Relaxed structures: BaZnSn

Films of BaZnSn with (11-20) faces were cut to different thicknesses. Each has the bulk's composition, and bare surfaces. The in-plane lattice was held at the bulk's, and all atoms relaxed.

The (11-20) surface of BaZnSn (P63/mmc), 4.6 Å film, relaxed in r2SCAN:
12
Lattice="9.9821 0 0 0 8.126 0 0 0 15.3226" pbc="T T F"
Sn 2.496 1.388 6.456
Ba 0 4.063 6.479
Ba 4.991 4.063 6.479
Sn 7.487 6.738 6.456
Zn 7.487 1.155 6.825
Zn 2.496 6.971 6.825
Zn 2.496 2.908 8.498
Zn 7.487 5.218 8.498
Ba 0 0 8.844
Ba 4.991 0 8.844
Sn 7.487 2.675 8.867
Sn 2.496 5.451 8.867

The (11-20) surface of BaZnSn (P63/mmc), 4.6 Å film, relaxed in PBEsol:
12
Lattice="9.7886 0 0 0 8.0396 0 0 0 15.3226" pbc="T T F"
Sn 2.447 1.368 6.445
Sn 7.341 6.672 6.445
Ba 0 4.02 6.51
Ba 4.894 4.02 6.51
Zn 7.341 1.173 6.803
Zn 2.447 6.867 6.803
Zn 2.447 2.847 8.519
Zn 7.341 5.193 8.519
Ba 0 0 8.812
Ba 4.894 0 8.812
Sn 7.341 2.652 8.878
Sn 2.447 5.387 8.878

The (11-20) surface of BaZnSn (P63/mmc), 7.0 Å film, relaxed in r2SCAN:
18
Lattice="9.9821 0 0 0 8.126 0 0 0 17.6451" pbc="T T F"
Sn 2.496 1.562 6.313
Sn 7.487 6.564 6.313
Ba 0 4.063 6.444
Ba 4.991 4.063 6.444
Zn 7.487 0.97 6.813
Zn 2.496 7.156 6.813
Ba 0 0 8.823
Ba 4.991 0 8.823
Zn 2.496 2.511 8.823
Sn 7.487 2.852 8.823
Sn 2.496 5.274 8.823
Zn 7.487 5.615 8.823
Zn 7.487 0.97 10.832
Zn 2.496 7.156 10.832
Ba 0 4.063 11.201
Ba 4.991 4.063 11.201
Sn 2.496 1.562 11.332
Sn 7.487 6.564 11.332

The (11-20) surface of BaZnSn (P63/mmc), 7.0 Å film, relaxed in PBEsol:
18
Lattice="9.7886 0 0 0 8.0396 0 0 0 17.6451" pbc="T T F"
Sn 2.447 1.53 6.323
Sn 7.341 6.509 6.323
Ba 0 4.02 6.467
Ba 4.894 4.02 6.467
Zn 7.341 1.019 6.789
Zn 2.447 7.021 6.789
Ba 0 0 8.823
Ba 4.894 0 8.823
Zn 2.447 2.475 8.823
Sn 7.341 2.845 8.823
Sn 2.447 5.195 8.823
Zn 7.341 5.564 8.823
Zn 7.341 1.019 10.857
Zn 2.447 7.021 10.857
Ba 0 4.02 11.178
Ba 4.894 4.02 11.178
Sn 2.447 1.53 11.322
Sn 7.341 6.509 11.322

The (11-20) surface of BaZnSn (P63/mmc), 9.3 Å film, relaxed in r2SCAN:
24
Lattice="9.9821 0 0 0 8.126 0 0 0 19.9677" pbc="T T F"
Sn 2.496 1.546 6.417
Ba 0 4.063 6.415
Ba 4.991 4.063 6.415
Sn 7.487 6.58 6.417
Zn 7.487 0.978 6.833
Zn 2.496 7.148 6.833
Sn 7.487 2.785 8.738
Sn 2.496 5.341 8.738
Zn 2.496 2.634 8.823
Zn 7.487 5.492 8.823
Ba 0 0 8.877
Ba 4.991 0 8.877
Zn 7.487 1.429 11.144
Ba 0 4.063 11.09
Ba 4.991 4.063 11.09
Zn 2.496 6.697 11.144
Sn 2.496 1.278 11.229
Sn 7.487 6.848 11.229
Zn 2.496 3.085 13.135
Zn 7.487 5.041 13.135
Ba 0 0 13.553
Ba 4.991 0 13.553
Sn 7.487 2.517 13.55
Sn 2.496 5.61 13.55

The (11-20) surface of BaZnSn (P63/mmc), 9.3 Å film, relaxed in PBEsol:
24
Lattice="9.7886 0 0 0 8.0396 0 0 0 19.9677" pbc="T T F"
Sn 2.447 1.533 6.439
Sn 7.341 6.507 6.439
Ba 0 4.02 6.459
Ba 4.894 4.02 6.459
Zn 7.341 0.993 6.832
Zn 2.447 7.047 6.832
Zn 2.447 2.595 8.844
Sn 7.341 2.768 8.752
Sn 2.447 5.271 8.752
Zn 7.341 5.444 8.844
Ba 0 0 8.887
Ba 4.894 0 8.887
Zn 7.341 1.425 11.124
Ba 0 4.02 11.081
Ba 4.894 4.02 11.081
Zn 2.447 6.615 11.124
Sn 2.447 1.252 11.216
Sn 7.341 6.788 11.216
Zn 2.447 3.027 13.136
Zn 7.341 5.013 13.136
Ba 0 0 13.508
Ba 4.894 0 13.508
Sn 7.341 2.487 13.529
Sn 2.447 5.552 13.529
